Relaxed structures: RbAgO2

Films of RbAgO2 with (100) faces were cut to different thicknesses. Each has the bulk's composition, and bare surfaces. Indices refer to the conventional cell of the ordered crystal (C2/c). The in-plane lattice was held at the bulk's, and all atoms relaxed.

RbAgO2 (C2/c), relaxed in HSE06:
{"group": "C2/c", "cell": {"a": 7.008, "b": 9.256, "c": 5.808, "beta": 108.73}, "sites": [["Ag", "4a", 0, 0, 0], ["O", "8f", 0.1959, 0.0414, 0.826], ["Rb", "4e", 0, 0.355, 0.75]]}

RbAgO2 (C2/c), relaxed in PBEsol:
{"group": "C2/c", "cell": {"a": 6.892, "b": 9.139, "c": 5.79, "beta": 108.56}, "sites": [["Ag", "4a", 0, 0, 0], ["O", "8f", 0.1997, 0.0471, 0.8257], ["Rb", "4e", 0, 0.3535, 0.75]]}

RbAgO2 (C2/c), relaxed in r2SCAN+D3(BJ):
{"group": "C2/c", "cell": {"a": 6.902, "b": 9.012, "c": 5.785, "beta": 107.93}, "sites": [["Ag", "4a", 0, 0, 0], ["O", "8f", 0.1997, 0.0486, 0.8234], ["Rb", "4e", 0, 0.3542, 0.75]]}

The (100) surface of RbAgO2 (C2/c), 6.5 Å film, relaxed in HSE06:
16
Lattice="5.8083 0 0 0 9.2579 0 0 0 18.8765" pbc="T T F"
Rb 4.555 2.314 7.1
Rb 1.65 6.943 7.1
O 3.093 0.004 8.094
O 0.208 4.625 8.094
O 3.112 4.633 8.094
O 0.189 9.254 8.094
Ag 1.641 0.099 9.438
Ag 1.66 4.53 9.438
Ag 4.564 4.728 9.438
Ag 4.545 9.159 9.438
O 3.093 0.004 10.782
O 0.208 4.625 10.782
O 3.112 4.633 10.782
O 0.189 9.254 10.782
Rb 4.555 2.314 11.776
Rb 1.65 6.943 11.776

The (100) surface of RbAgO2 (C2/c), 6.5 Å film, relaxed in PBEsol:
16
Lattice="5.7899 0 0 0 9.1389 0 0 0 18.8765" pbc="T T F"
Rb 4.54 2.285 7.137
Rb 1.645 6.854 7.137
O 3.071 0.017 8.078
O 0.219 4.552 8.078
O 3.114 4.587 8.078
O 0.176 9.122 8.078
Ag 1.623 0.106 9.438
Ag 1.668 4.463 9.438
Ag 4.563 4.676 9.438
Ag 4.518 9.033 9.438
O 3.071 0.017 10.799
O 0.219 4.552 10.799
O 3.114 4.587 10.799
O 0.176 9.122 10.799
Rb 4.54 2.285 11.74
Rb 1.645 6.854 11.74

The (100) surface of RbAgO2 (C2/c), 6.5 Å film, relaxed in r2SCAN:
16
Lattice="5.8077 0 0 0 9.1453 0 0 0 18.8765" pbc="T T F"
Rb 4.554 2.286 7.096
Rb 1.65 6.859 7.096
O 0.199 0 8.074
O 3.103 0 8.074
O 0.198 4.572 8.074
O 3.102 4.573 8.074
Ag 1.651 0.103 9.438
Ag 1.65 4.47 9.438
Ag 4.554 4.676 9.438
Ag 4.555 9.042 9.438
O 0.199 0 10.803
O 3.103 0 10.803
O 0.198 4.572 10.803
O 3.102 4.573 10.803
Rb 4.554 2.286 11.781
Rb 1.65 6.859 11.781

The (100) surface of RbAgO2 (C2/c), 6.5 Å film, relaxed in r2SCAN+D3(BJ):
16
Lattice="5.7841 0 0 0 9.0155 0 0 0 18.8765" pbc="T T F"
Rb 4.536 2.254 7.071
Rb 1.644 6.762 7.071
O 0.222 0.019 8.07
O 0.173 4.527 8.07
O 3.065 4.489 8.07
O 3.114 8.997 8.07
Ag 1.669 0.105 9.438
Ag 1.618 4.403 9.438
Ag 4.51 4.612 9.438
Ag 4.561 8.911 9.438
O 0.222 0.019 10.806
O 0.173 4.527 10.806
O 3.065 4.489 10.806
O 3.114 8.997 10.806
Rb 4.536 2.254 11.806
Rb 1.644 6.762 11.806

The (100) surface of RbAgO2 (C2/c), 9.8 Å film, relaxed in HSE06:
24
Lattice="5.8083 0 0 0 9.2579 0 0 0 22.1433" pbc="T T F"
O 5.526 4.15 6.61
O 2.622 5.108 6.61
Rb 5.475 1.591 7.871
Ag 1.175 4.613 7.862
Ag 4.079 4.645 7.862
Rb 2.571 7.667 7.871
O 5.527 4.132 9.159
O 2.622 5.126 9.159
O 3.656 0.329 9.753
O 0.752 8.929 9.753
Ag 2.201 0 11.072
Ag 5.105 0 11.072
Rb 3.653 3.344 11.072
Rb 0.749 5.914 11.072
O 3.649 0.329 12.391
O 0.745 8.929 12.391
O 1.779 4.132 12.984
O 4.683 5.126 12.984
Rb 1.83 1.591 14.272
Ag 0.323 4.613 14.281
Ag 3.227 4.645 14.281
Rb 4.734 7.667 14.272
O 1.779 4.15 15.533
O 4.683 5.108 15.533

The (100) surface of RbAgO2 (C2/c), 9.8 Å film, relaxed in PBEsol:
24
Lattice="5.7899 0 0 0 9.1389 0 0 0 22.1433" pbc="T T F"
O 5.521 4.065 6.642
O 2.626 5.074 6.642
Rb 5.461 1.555 7.918
Ag 1.184 4.553 7.903
Ag 4.079 4.586 7.903
Rb 2.566 7.584 7.918
O 5.522 4.045 9.205
O 2.627 5.094 9.205
O 3.644 0.378 9.746
O 0.749 8.761 9.746
Ag 2.194 0 11.072
Ag 5.089 0 11.072
Rb 3.641 3.282 11.072
Rb 0.746 5.857 11.072
O 3.638 0.378 12.397
O 0.744 8.761 12.397
O 1.761 4.045 12.938
O 4.655 5.094 12.938
Rb 1.822 1.555 14.225
Ag 0.309 4.553 14.241
Ag 3.204 4.586 14.241
Rb 4.717 7.584 14.225
O 1.761 4.065 15.501
O 4.656 5.074 15.501

The (100) surface of RbAgO2 (C2/c), 9.8 Å film, relaxed in r2SCAN:
24
Lattice="5.8077 0 0 0 9.1453 0 0 0 22.1433" pbc="T T F"
O 5.551 4.079 6.608
O 2.647 5.066 6.608
Rb 5.487 1.54 7.87
Ag 1.2 4.556 7.877
Ag 4.104 4.589 7.877
Rb 2.583 7.605 7.87
O 5.552 4.049 9.186
O 2.648 5.096 9.186
O 3.655 0.373 9.739
O 0.751 8.772 9.739
Ag 2.2 0 11.072
Ag 5.104 0 11.072
Rb 3.652 3.276 11.072
Rb 0.749 5.87 11.072
O 3.65 0.373 12.404
O 0.746 8.772 12.404
O 1.752 4.049 12.957
O 4.656 5.096 12.957
Rb 1.818 1.54 14.274
Ag 0.297 4.556 14.266
Ag 3.201 4.589 14.266
Rb 4.722 7.605 14.274
O 1.754 4.079 15.536
O 4.657 5.066 15.536

The (100) surface of RbAgO2 (C2/c), 9.8 Å film, relaxed in r2SCAN+D3(BJ):
24
Lattice="5.7841 0 0 0 9.0155 0 0 0 22.1433" pbc="T T F"
O 5.538 4.011 6.61
O 2.646 5.005 6.61
Rb 5.461 1.484 7.854
Ag 1.205 4.49 7.883
Ag 4.097 4.526 7.883
Rb 2.569 7.531 7.854
O 5.54 3.972 9.191
O 2.648 5.043 9.191
O 3.64 0.382 9.739
O 0.748 8.634 9.739
Ag 2.191 0 11.072
Ag 5.084 0 11.072
Rb 3.638 3.229 11.072
Rb 0.745 5.787 11.072
O 3.635 0.382 12.405
O 0.743 8.634 12.405
O 1.735 3.972 12.952
O 4.627 5.043 12.952
Rb 1.814 1.484 14.289
Ag 0.286 4.49 14.261
Ag 3.178 4.526 14.261
Rb 4.706 7.531 14.289
O 1.737 4.011 15.534
O 4.629 5.005 15.534

The (100) surface of RbAgO2 (C2/c), 13.1 Å film, relaxed in HSE06:
32
Lattice="5.8083 0 0 0 9.2579 0 0 0 25.4101" pbc="T T F"
O 5.507 4.306 7.034
O 2.603 4.952 7.034
Rb 5.275 1.648 7.425
Rb 2.37 7.609 7.425
Ag 1.156 4.595 8.329
Ag 4.06 4.663 8.329
O 3.535 0.287 9.117
O 0.631 8.971 9.117
O 5.507 4.239 9.636
O 2.603 5.019 9.636
Ag 2.078 0.021 10.438
Ag 4.982 9.237 10.438
Rb 3.788 3.331 11.535
Rb 0.883 5.927 11.535
O 3.531 0.319 11.755
O 0.627 8.939 11.755
O 1.971 4.31 13.655
O 4.875 4.948 13.655
Rb 1.714 1.298 13.875
Rb 4.618 7.96 13.875
Ag 0.52 4.65 14.972
Ag 3.424 4.608 14.972
O 5.802 0.39 15.774
O 2.898 8.868 15.774
O 1.967 4.342 16.294
O 4.871 4.916 16.294
Ag 4.346 0.034 17.081
Ag 1.441 9.224 17.081
Rb 0.227 2.981 17.985
Rb 3.131 6.277 17.985
O 5.803 0.323 18.376
O 2.899 8.935 18.376

The (100) surface of RbAgO2 (C2/c), 13.1 Å film, relaxed in PBEsol:
32
Lattice="5.7899 0 0 0 9.1389 0 0 0 25.4101" pbc="T T F"
O 5.524 4.128 6.81
O 2.629 5.01 6.81
Rb 5.444 1.578 7.785
Rb 2.549 7.561 7.785
Ag 1.187 4.55 8.091
Ag 4.082 4.589 8.091
O 5.525 4.056 9.393
O 2.63 5.083 9.393
O 3.622 0.402 9.492
O 0.727 8.737 9.492
Ag 2.171 0.009 10.808
Ag 5.066 9.13 10.808
Rb 3.675 3.273 11.261
Rb 0.78 5.866 11.261
O 3.619 0.402 12.12
O 0.724 8.736 12.12
O 1.865 4.167 13.29
O 4.76 4.972 13.29
Rb 1.809 1.296 14.149
Rb 4.704 7.843 14.149
Ag 0.418 4.578 14.602
Ag 3.313 4.56 14.602
O 1.862 4.168 15.918
O 4.757 4.971 15.918
O 5.75 0.513 16.017
O 2.855 8.626 16.017
Ag 4.298 0.019 17.319
Ag 1.403 9.12 17.319
Rb 0.041 2.991 17.625
Rb 2.936 6.148 17.625
O 5.75 0.441 18.6
O 2.855 8.698 18.6

The (100) surface of RbAgO2 (C2/c), 13.1 Å film, relaxed in r2SCAN:
32
Lattice="5.8077 0 0 0 9.1453 0 0 0 25.4101" pbc="T T F"
O 5.56 4.154 6.784
O 2.656 4.991 6.784
Rb 5.455 1.569 7.689
Rb 2.551 7.576 7.689
Ag 1.209 4.551 8.077
Ag 4.113 4.594 8.077
O 3.617 0.397 9.429
O 5.56 4.064 9.386
O 2.657 5.081 9.386
O 0.713 8.749 9.429
Ag 2.161 0.01 10.752
Ag 5.065 9.135 10.752
Rb 3.697 3.273 11.274
Rb 0.793 5.872 11.274
O 3.614 0.387 12.073
O 0.71 8.759 12.073
O 1.887 4.186 13.338
O 4.791 4.959 13.338
Rb 1.804 1.3 14.136
Rb 4.708 7.846 14.136
Ag 0.436 4.583 14.658
Ag 3.34 4.562 14.658
O 5.748 0.508 16.024
O 1.884 4.176 15.981
O 4.788 4.969 15.981
O 2.845 8.637 16.024
Ag 4.292 0.021 17.333
Ag 1.388 9.124 17.333
Rb 0.046 3.003 17.721
Rb 2.95 6.142 17.721
O 5.749 0.418 18.626
O 2.845 8.727 18.626

The (100) surface of RbAgO2 (C2/c), 13.1 Å film, relaxed in r2SCAN+D3(BJ):
32
Lattice="5.7841 0 0 0 9.0155 0 0 0 25.4101" pbc="T T F"
O 5.584 4.088 6.793
O 2.692 4.928 6.793
Rb 5.444 1.515 7.685
Rb 2.552 7.501 7.685
Ag 1.252 4.483 8.089
Ag 4.144 4.533 8.089
O 3.595 0.415 9.444
O 5.584 3.983 9.396
O 2.692 5.033 9.396
O 0.703 8.601 9.444
Ag 2.145 0.012 10.766
Ag 5.037 9.004 10.766
Rb 3.701 3.227 11.276
Rb 0.809 5.789 11.276
O 3.592 0.393 12.087
O 0.7 8.623 12.087
O 1.887 4.115 13.323
O 4.779 4.9 13.323
Rb 1.778 1.281 14.134
Rb 4.67 7.734 14.134
Ag 0.442 4.52 14.644
Ag 3.334 4.496 14.644
O 5.679 0.525 16.014
O 1.884 4.093 15.966
O 4.776 4.923 15.966
O 2.787 8.49 16.014
Ag 4.227 0.025 17.321
Ag 1.335 8.99 17.321
Rb 0.034 2.993 17.725
Rb 2.926 6.023 17.725
O 5.679 0.42 18.617
O 2.786 8.595 18.617

The (100) surface of RbAgO2 (C2/c), 16.3 Å film, relaxed in HSE06:
40
Lattice="5.8083 0 0 0 9.2579 0 0 0 28.6768" pbc="T T F"
O 5.56 4.17 6.639
O 2.655 5.088 6.639
Rb 5.505 1.594 7.778
Rb 2.601 7.664 7.778
Ag 1.208 4.612 7.898
Ag 4.112 4.646 7.898
O 5.559 4.136 9.194
O 2.655 5.122 9.194
O 3.685 0.348 9.607
O 0.781 8.91 9.607
Ag 2.229 0.005 10.923
Ag 5.133 9.253 10.923
Rb 3.675 3.298 11.078
Rb 0.77 5.96 11.078
O 3.679 0.352 12.232
O 0.775 8.906 12.232
O 1.849 4.21 13.05
O 4.754 5.048 13.05
Rb 1.849 1.327 14.338
Ag 0.397 4.629 14.338
Ag 3.301 4.629 14.338
Rb 4.753 7.931 14.338
O 1.848 4.21 15.627
O 4.753 5.048 15.627
O 0.019 0.352 16.444
O 2.923 8.906 16.444
Rb 0.023 3.298 17.599
Rb 2.927 5.96 17.599
Ag 1.469 0.005 17.754
Ag 4.373 9.253 17.754
O 0.013 0.348 19.07
O 2.917 8.91 19.07
O 3.947 4.136 19.483
O 1.043 5.122 19.483
Ag 2.49 4.612 20.779
Ag 5.394 4.646 20.779
Rb 4.001 1.594 20.899
Rb 1.097 7.664 20.899
O 3.947 4.17 22.038
O 1.042 5.088 22.038

The (100) surface of RbAgO2 (C2/c), 16.3 Å film, relaxed in PBEsol:
40
Lattice="5.7899 0 0 0 9.1389 0 0 0 28.6768" pbc="T T F"
O 5.534 4.085 6.702
O 2.639 5.054 6.702
Rb 5.478 1.559 7.881
Rb 2.583 7.58 7.881
Ag 1.196 4.553 7.969
Ag 4.091 4.586 7.969
O 5.535 4.047 9.271
O 2.64 5.092 9.271
O 3.655 0.397 9.663
O 0.761 8.741 9.663
Ag 2.205 0.005 10.985
Ag 5.1 9.134 10.985
Rb 3.653 3.245 11.114
Rb 0.758 5.894 11.114
O 3.651 0.398 12.3
O 0.756 8.741 12.3
O 1.842 4.112 13.044
O 4.737 5.026 13.044
Rb 1.843 1.323 14.338
Ag 0.396 4.569 14.338
Ag 3.291 4.569 14.338
Rb 4.738 7.816 14.338
O 1.844 4.112 15.633
O 4.739 5.026 15.633
O 0.035 0.398 16.377
O 2.93 8.741 16.377
Rb 0.033 3.245 17.562
Rb 2.928 5.894 17.562
Ag 1.481 0.005 17.692
Ag 4.376 9.134 17.692
O 0.031 0.397 19.014
O 2.926 8.741 19.014
O 3.941 4.047 19.405
O 1.047 5.092 19.405
Ag 2.49 4.553 20.708
Ag 5.385 4.586 20.708
Rb 3.998 1.559 20.795
Rb 1.103 7.58 20.795
O 3.942 4.085 21.975
O 1.047 5.054 21.975

The (100) surface of RbAgO2 (C2/c), 16.3 Å film, relaxed in r2SCAN:
40
Lattice="5.8077 0 0 0 9.1453 0 0 0 28.6768" pbc="T T F"
O 5.577 4.1 6.635
O 2.673 5.046 6.635
Rb 5.512 1.545 7.795
Rb 2.608 7.601 7.795
Ag 1.226 4.555 7.911
Ag 4.13 4.59 7.911
O 5.578 4.05 9.22
O 2.674 5.095 9.22
O 3.67 0.394 9.617
O 0.766 8.751 9.617
Ag 2.215 0.005 10.946
Ag 5.119 9.141 10.946
Rb 3.674 3.242 11.082
Rb 0.77 5.903 11.082
O 3.666 0.389 12.269
O 0.762 8.757 12.269
O 1.848 4.12 13.036
O 4.751 5.025 13.036
Rb 1.849 1.321 14.338
Ag 0.397 4.573 14.338
Ag 3.301 4.573 14.338
Rb 4.753 7.825 14.338
O 1.85 4.12 15.64
O 4.754 5.025 15.64
O 0.032 0.389 16.408
O 2.935 8.757 16.408
Rb 0.024 3.242 17.594
Rb 2.928 5.903 17.594
Ag 1.483 0.005 17.731
Ag 4.386 9.141 17.731
O 0.028 0.394 19.06
O 2.931 8.751 19.06
O 3.927 4.05 19.456
O 1.023 5.095 19.456
Ag 2.471 4.555 20.766
Ag 5.375 4.59 20.766
Rb 3.993 1.545 20.882
Rb 1.09 7.601 20.882
O 3.928 4.1 22.042
O 1.024 5.046 22.042

The (100) surface of RbAgO2 (C2/c), 16.3 Å film, relaxed in r2SCAN+D3(BJ):
40
Lattice="5.7841 0 0 0 9.0155 0 0 0 28.6768" pbc="T T F"
O 5.566 4.032 6.645
O 2.674 4.984 6.645
Rb 5.483 1.49 7.792
Rb 2.591 7.525 7.792
Ag 1.233 4.489 7.924
Ag 4.125 4.527 7.924
O 5.567 3.973 9.232
O 2.675 5.042 9.232
O 3.646 0.405 9.629
O 0.754 8.61 9.629
Ag 2.197 0.005 10.958
Ag 5.089 9.01 10.958
Rb 3.661 3.201 11.091
Rb 0.769 5.815 11.091
O 3.643 0.396 12.281
O 0.751 8.619 12.281
O 1.839 4.047 13.037
O 4.731 4.969 13.037
Rb 1.841 1.292 14.338
Ag 0.395 4.508 14.338
Ag 3.287 4.508 14.338
Rb 4.733 7.724 14.338
O 1.843 4.047 15.64
O 4.735 4.969 15.64
O 0.04 0.396 16.396
O 2.932 8.619 16.396
Rb 0.021 3.201 17.586
Rb 2.913 5.815 17.586
Ag 1.485 0.005 17.719
Ag 4.377 9.01 17.719
O 0.037 0.405 19.048
O 2.929 8.61 19.048
O 3.899 3.973 19.445
O 1.007 5.042 19.445
Ag 2.449 4.489 20.753
Ag 5.341 4.527 20.753
Rb 3.983 1.49 20.885
Rb 1.091 7.525 20.885
O 3.901 4.032 22.032
O 1.009 4.984 22.032
